Relaxed structures: CrCdO6I

One point defect at a time was put into CrCdO6I: O vacancy; Cr interstitial; Xe interstitial. The perfect cell has 27 atoms. Its lattice was held, and the atoms relaxed.

CrCdO6I (P312), spin-polarized, not the ground state, relaxed in r2SCAN+rVV10:
{"group": "P312", "cell": {"a": 5.098, "c": 4.784}, "sites": [["Cd", "1a", 0, 0, 0], ["Cr", "1d", "1/3", "2/3", 0.5], ["I", "1f", "2/3", "1/3", 0.5], ["O", "6l", 0.3732, 0.0116, 0.7194]]}

A neutral O vacancy in CrCdO6I (P312), 27-atom cell, spin-polarized, not the ground state, relaxed in r2SCAN:
26
Lattice="5.1072 0 4.8289 -2.5536 4.4229 4.8289 -2.5536 -4.4229 4.8289" pbc="T T T"
O -0.875 -1.58 3.447
O -0.946 1.549 3.475
Cd -2.523 -4.354 4.837
Cd -0.118 -0.118 4.973
O 3.192 0.039 6.139
O 1.012 1.557 6.124
O -1.588 -2.769 6.189
O 0.867 -1.735 6.247
O -1.923 0.085 6.203
O -1.666 2.816 6.183
Cr 0.051 2.873 7.092
Cr 2.52 -1.485 7.246
I 2.594 1.458 7.239
Cr -2.53 -1.459 7.274
I -2.569 1.511 7.254
I -0.037 -3.05 7.35
O 1.648 2.762 8.239
O 1.643 -2.806 8.332
O -0.895 -1.547 8.293
O -3.224 0.104 8.313
O 1.874 0.061 8.285
O -0.968 1.673 8.263
Cd -0.015 0.013 9.66
O 0.908 -1.659 11.039
O -1.855 0.007 10.958
O 0.987 1.62 11.025

A neutral O vacancy in CrCdO6I (P312), 27-atom cell, spin-polarized, not the ground state, relaxed in r2SCAN+rVV10:
26
Lattice="5.0979 0 4.7844 -2.549 4.4149 4.7844 -2.549 -4.4149 4.7844" pbc="T T T"
O -0.876 -1.576 3.42
O -0.94 1.543 3.449
Cd -2.521 -4.355 4.792
Cd -0.097 -0.113 4.922
O -1.587 -2.768 6.125
O 3.177 0.037 6.067
O -1.915 0.084 6.135
O 1.008 1.562 6.061
O -1.659 2.812 6.119
O 0.864 -1.735 6.182
Cr 0.05 2.872 7.035
Cr -2.526 -1.457 7.204
Cr 2.512 -1.483 7.178
I -2.564 1.507 7.187
I 2.589 1.455 7.173
I -0.041 -3.048 7.29
O -0.895 -1.543 8.226
O -3.218 0.1 8.243
O 1.868 0.06 8.216
O -0.966 1.672 8.2
O 1.647 2.759 8.177
O 1.639 -2.8 8.266
Cd -0.013 0.018 9.573
O 0.906 -1.654 10.929
O -1.854 0.007 10.854
O 0.983 1.618 10.912

A neutral Cr interstitial in CrCdO6I (P312), 27-atom cell, spin-polarized, not the ground state, relaxed in r2SCAN:
{"group": "C2", "cell": {"a": 10.925, "b": 8.846, "c": 7.029, "beta": 105.53}, "sites": [["Cd", "2b", 0, 0.3552, 0.5], ["Cd", "4c", 0.1557, 0.8223, 0.8114], ["Cr", "4c", 0.1575, 0.1666, 0.8427], ["Cr", "4c", 0.1647, 0.6667, 0.3353], ["I", "2a", 0, 0.4738, 0], ["I", "4c", 0.1536, 0.013, 0.3072], ["O", "4c", 0.025, 0.156, 0.2927], ["O", "4c", 0.0389, 0.5143, 0.2885], ["O", "4c", 0.049, 0.8292, 0.3082], ["O", "4c", 0.1285, 0.3307, 0.0146], ["O", "4c", 0.1391, 0.013, 0.0356], ["O", "4c", 0.1556, 0.6643, 0.0584], ["O", "4c", 0.2002, 0.0249, 0.6532], ["O", "4c", 0.2015, 0.6569, 0.6133], ["O", "4c", 0.2025, 0.3108, 0.6582]]}

A neutral Cr interstitial in CrCdO6I (P312), 27-atom cell, spin-polarized, not the ground state, relaxed in PBEsol:
{"group": "C2", "cell": {"a": 10.89, "b": 8.849, "c": 7.016, "beta": 105.29}, "sites": [["Cd", "2b", 0, 0.357, 0.5], ["Cd", "4c", 0.155, 0.8215, 0.8098], ["Cr", "4c", 0.1596, 0.1667, 0.8403], ["Cr", "4c", 0.1662, 0.6666, 0.3341], ["I", "2a", 0, 0.471, 0], ["I", "4c", 0.152, 0.0145, 0.304], ["O", "4c", 0.0206, 0.1602, 0.2903], ["O", "4c", 0.0426, 0.5159, 0.2933], ["O", "4c", 0.0492, 0.8243, 0.3062], ["O", "4c", 0.1316, 0.3253, 0.0142], ["O", "4c", 0.1379, 0.0144, 0.0269], ["O", "4c", 0.1566, 0.6615, 0.0575], ["O", "4c", 0.198, 0.0262, 0.6514], ["O", "4c", 0.1997, 0.6601, 0.6078], ["O", "4c", 0.203, 0.3121, 0.6616]]}

A neutral Cr interstitial in CrCdO6I (P312), 27-atom cell, spin-polarized, not the ground state, relaxed in r2SCAN+rVV10:
{"group": "C2", "cell": {"a": 10.842, "b": 8.83, "c": 6.991, "beta": 105.14}, "sites": [["Cd", "2b", 0, 0.3541, 0.5], ["Cd", "4c", 0.1563, 0.8229, 0.8126], ["Cr", "4c", 0.1575, 0.1667, 0.8425], ["Cr", "4c", 0.1628, 0.6666, 0.3373], ["I", "2a", 0, 0.4749, 0], ["I", "4c", 0.1541, 0.0126, 0.3081], ["O", "4c", 0.025, 0.1573, 0.2929], ["O", "4c", 0.036, 0.5151, 0.2887], ["O", "4c", 0.0479, 0.8301, 0.3124], ["O", "4c", 0.1293, 0.3304, 0.0156], ["O", "4c", 0.1386, 0.0124, 0.0343], ["O", "4c", 0.1541, 0.6638, 0.0591], ["O", "4c", 0.1994, 0.6548, 0.6155], ["O", "4c", 0.201, 0.0247, 0.6512], ["O", "4c", 0.2039, 0.3115, 0.657]]}
